Relaxed structures: ZrTiS3Se

In ZrTiS3Se, one Se atom in 4 was replaced by P, Cl or I. All runs used one cell of 24 atoms, in which the atoms and the lattice relaxed.

ZrTiS3Se (P3m1), relaxed in LDA (CP2K):
{"group": "P3m1", "cell": {"a": 3.487, "c": 11.331}, "sites": [["S", "1a", 0, 0, 0.3714], ["S", "1a", 0, 0, 0.8741], ["S", "1b", "1/3", "2/3", 0.6361], ["Se", "1b", "1/3", "2/3", 0.1268], ["Ti", "1c", "2/3", "1/3", 0.9878], ["Zr", "1c", "2/3", "1/3", 0.5038]]}

P substituting for Se in ZrTiS3Se (P3m1), 1 in 4, spin-polarized, relaxed in r2SCAN+D3(BJ) (VASP):
{"group": "P3m1", "cell": {"a": 7.154, "c": 11.503}, "sites": [["P", "1a", 0, 0, 0.8871], ["S", "1a", 0, 0, 0.3688], ["S", "1b", "1/3", "2/3", 0.119], ["S", "1b", "1/3", "2/3", 0.6263], ["S", "3d", 0.3319, 0.1659, 0.6276], ["S", "3d", 0.3355, 0.1677, 0.1206], ["S", "3d", 0.5005, 0.001, 0.3694], ["Se", "3d", 0.5006, 0.0012, 0.8744], ["Ti", "1c", "2/3", "1/3", 0.0071], ["Ti", "3d", 0.1638, 0.3277, 0.0079], ["Zr", "1c", "2/3", "1/3", 0.4993], ["Zr", "3d", 0.1667, 0.3333, 0.4976]]}

P substituting for Se in ZrTiS3Se (P3m1), 1 in 4, spin-polarized, relaxed in rev-vdW-DF2 (VASP):
{"group": "P3m1", "cell": {"a": 7.109, "c": 11.483}, "sites": [["P", "1a", 0, 0, 0.8818], ["S", "1a", 0, 0, 0.3667], ["S", "1b", "1/3", "2/3", 0.1206], ["S", "1b", "1/3", "2/3", 0.629], ["S", "3d", 0.3316, 0.1658, 0.6303], ["S", "3d", 0.336, 0.168, 0.1231], ["S", "3d", 0.5005, 0.001, 0.3673], ["Se", "3d", 0.5004, 0.0008, 0.8713], ["Ti", "1c", "2/3", "1/3", 0.0078], ["Ti", "3d", 0.1629, 0.3257, 0.0084], ["Zr", "1c", "2/3", "1/3", 0.4997], ["Zr", "3d", 0.1666, 0.3333, 0.4978]]}

P substituting for Se in ZrTiS3Se (P3m1), 1 in 4, spin-polarized, relaxed in LDA (CP2K):
{"group": "P3m1", "cell": {"a": 6.973, "c": 11.134}, "sites": [["P", "1a", 0, 0, 0.8791], ["S", "1a", 0, 0, 0.3632], ["S", "1b", "1/3", "2/3", 0.1234], ["S", "1b", "1/3", "2/3", 0.6321], ["S", "3d", 0.3313, 0.1656, 0.6337], ["S", "3d", 0.3355, 0.1677, 0.1257], ["S", "3d", 0.5006, 0.0012, 0.3638], ["Se", "3d", 0.5005, 0.0011, 0.869], ["Ti", "1c", "2/3", "1/3", 0.0084], ["Ti", "3d", 0.1634, 0.3268, 0.0081], ["Zr", "1c", "2/3", "1/3", 0.4996], ["Zr", "3d", 0.1666, 0.3333, 0.4977]]}

Cl substituting for Se in ZrTiS3Se (P3m1), 1 in 4, spin-polarized, relaxed in r2SCAN+D3(BJ) (VASP):
{"group": "P3m1", "cell": {"a": 7.153, "c": 11.687}, "sites": [["Cl", "1a", 0, 0, 0.8851], ["S", "1a", 0, 0, 0.3697], ["S", "1b", "1/3", "2/3", 0.1226], ["S", "1b", "1/3", "2/3", 0.6238], ["S", "3d", 0.3303, 0.1652, 0.1189], ["S", "3d", 0.3333, 0.1667, 0.624], ["S", "3d", 0.5001, 0.0002, 0.3698], ["Se", "3d", 0.0007, 0.5003, 0.8775], ["Ti", "1c", "2/3", "1/3", 0.0138], ["Ti", "3d", 0.1719, 0.3437, 0.0091], ["Zr", "1c", "2/3", "1/3", 0.4967], ["Zr", "3d", 0.1666, 0.3333, 0.4967]]}

Cl substituting for Se in ZrTiS3Se (P3m1), 1 in 4, spin-polarized, relaxed in rev-vdW-DF2 (VASP) (doubtful):
{"group": "P3m1", "cell": {"a": 7.113, "c": 11.649}, "sites": [["Cl", "1a", 0, 0, 0.8834], ["S", "1a", 0, 0, 0.3673], ["S", "1b", "1/3", "2/3", 0.125], ["S", "1b", "1/3", "2/3", 0.6262], ["S", "3d", 0.33, 0.165, 0.1215], ["S", "3d", 0.3335, 0.1668, 0.6264], ["S", "3d", 0.5, 0, 0.3674], ["Se", "3d", 0.0011, 0.5006, 0.8746], ["Ti", "1c", "2/3", "1/3", 0.0134], ["Ti", "3d", 0.1715, 0.3429, 0.0094], ["Zr", "1c", "2/3", "1/3", 0.4964], ["Zr", "3d", 0.1666, 0.3332, 0.4967]]}

Cl substituting for Se in ZrTiS3Se (P3m1), 1 in 4, spin-polarized, relaxed in LDA (CP2K) (doubtful):
{"group": "P3m1", "cell": {"a": 6.97, "c": 11.313}, "sites": [["Cl", "1a", 0, 0, 0.8814], ["S", "1a", 0, 0, 0.3638], ["S", "1b", "1/3", "2/3", 0.1279], ["S", "1b", "1/3", "2/3", 0.6293], ["S", "3d", 0.0003, 0.5001, 0.3638], ["S", "3d", 0.33, 0.165, 0.1246], ["S", "3d", 0.3339, 0.1669, 0.6292], ["Se", "3d", 0.0014, 0.5007, 0.8721], ["Ti", "1c", "2/3", "1/3", 0.0124], ["Ti", "3d", 0.1709, 0.3418, 0.0101], ["Zr", "1c", "2/3", "1/3", 0.4956], ["Zr", "3d", 0.1666, 0.3332, 0.4966]]}

I substituting for Se in ZrTiS3Se (P3m1), 1 in 4, relaxed in r2SCAN+D3(BJ) (VASP):
{"group": "P3m1", "cell": {"a": 7.184, "c": 11.889}, "sites": [["I", "1a", 0, 0, 0.8616], ["S", "1a", 0, 0, 0.3698], ["S", "1b", "1/3", "2/3", 0.1297], ["S", "1b", "1/3", "2/3", 0.6188], ["S", "3d", 0.0009, 0.5004, 0.3689], ["S", "3d", 0.3292, 0.1646, 0.1213], ["S", "3d", 0.3352, 0.1676, 0.6178], ["Se", "3d", 0.001, 0.5005, 0.8854], ["Ti", "1c", "2/3", "1/3", 0.0186], ["Ti", "3d", 0.1743, 0.3486, 0.0161], ["Zr", "1c", "2/3", "1/3", 0.4916], ["Zr", "3d", 0.1667, 0.3335, 0.4937]]}

I substituting for Se in ZrTiS3Se (P3m1), 1 in 4, relaxed in rev-vdW-DF2 (VASP):
{"group": "P3m1", "cell": {"a": 7.155, "c": 11.834}, "sites": [["I", "1a", 0, 0, 0.8602], ["S", "1a", 0, 0, 0.3679], ["S", "1b", "1/3", "2/3", 0.1314], ["S", "1b", "1/3", "2/3", 0.6215], ["S", "3d", 0.0011, 0.5005, 0.3668], ["S", "3d", 0.3289, 0.1645, 0.123], ["S", "3d", 0.3356, 0.1678, 0.6203], ["Se", "3d", 0.0006, 0.5003, 0.8825], ["Ti", "1c", "2/3", "1/3", 0.019], ["Ti", "3d", 0.1743, 0.3486, 0.0162], ["Zr", "1c", "2/3", "1/3", 0.4915], ["Zr", "3d", 0.1667, 0.3335, 0.4941]]}

I substituting for Se in ZrTiS3Se (P3m1), 1 in 4, relaxed in LDA (CP2K):
{"group": "P3m1", "cell": {"a": 7.015, "c": 11.523}, "sites": [["I", "1a", 0, 0, 0.8583], ["S", "1a", 0, 0, 0.3642], ["S", "1b", "1/3", "2/3", 0.1342], ["S", "1b", "1/3", "2/3", 0.6234], ["S", "3d", 0.0012, 0.5006, 0.3632], ["S", "3d", 0.3287, 0.1643, 0.1263], ["S", "3d", 0.3359, 0.168, 0.6221], ["Se", "3d", 0.0003, 0.5002, 0.8811], ["Ti", "1c", "2/3", "1/3", 0.0192], ["Ti", "3d", 0.1739, 0.3478, 0.0173], ["Zr", "1c", "2/3", "1/3", 0.4905], ["Zr", "3d", 0.1667, 0.3335, 0.4933]]}
